Relaxed structures: CsRbSnBr2Cl4

Shear strain was applied to CsRbSnBr2Cl4 between [100] and [001]. The strain is the decrease of the right angle between them, in hundredths of a radian. Indices refer to the conventional cell of the ordered crystal (I-4m2). On the cubic axes of the simpler crystal in which Cl and Br aren't told apart, [001] is of the type <100> and [100] is of the type <110>. Only the atoms relaxed in the strained cells.

CsRbSnBr2Cl4 (I-4m2), +1.5% shear strain between [100] and [001], relaxed in PBE (VASP):
{"group": "Cm", "cell": {"a": 13.035, "b": 7.665, "c": 7.665, "beta": 125.15}, "sites": [["Br", "2a", 0.2472, 0, 0.2458], ["Br", "2a", 0.2528, 0.5, 0.7543], ["Cl", "4b", 0.0013, 0.2293, 0.7723], ["Cl", "4b", 0.4987, 0.2708, 0.2282], ["Cs", "2a", 0.25, 0, 0.7483], ["Rb", "2a", 0.2498, 0.5, 0.2504], ["Sn", "2a", 0, 0, 0.0002]]}

CsRbSnBr2Cl4 (I-4m2), +3% shear strain between [100] and [001], relaxed in PBE (VASP):
{"group": "Cm", "cell": {"a": 12.942, "b": 7.665, "c": 7.665, "beta": 124.58}, "sites": [["Br", "2a", 0.2473, 0, 0.2444], ["Br", "2a", 0.2529, 0.5, 0.7558], ["Cl", "4b", 0.0028, 0.2294, 0.774], ["Cl", "4b", 0.4974, 0.2709, 0.2271], ["Cs", "2a", 0.2501, 0, 0.7467], ["Rb", "2a", 0.2493, 0.5, 0.2504], ["Sn", "2a", 0.0001, 0, 0.0004]]}

CsRbSnBr2Cl4 (I-4m2), +4.5% shear strain between [100] and [001], relaxed in PBE (VASP):
{"group": "Cm", "cell": {"a": 12.849, "b": 7.665, "c": 7.666, "beta": 124.01}, "sites": [["Br", "2a", 0.2473, 0, 0.2429], ["Br", "2a", 0.2529, 0.5, 0.7575], ["Cl", "4b", 0.0042, 0.2295, 0.7756], ["Cl", "4b", 0.4962, 0.2709, 0.2262], ["Cs", "2a", 0.2504, 0, 0.745], ["Rb", "2a", 0.2486, 0.5, 0.2503], ["Sn", "2a", 0.0001, 0, 0.0006]]}
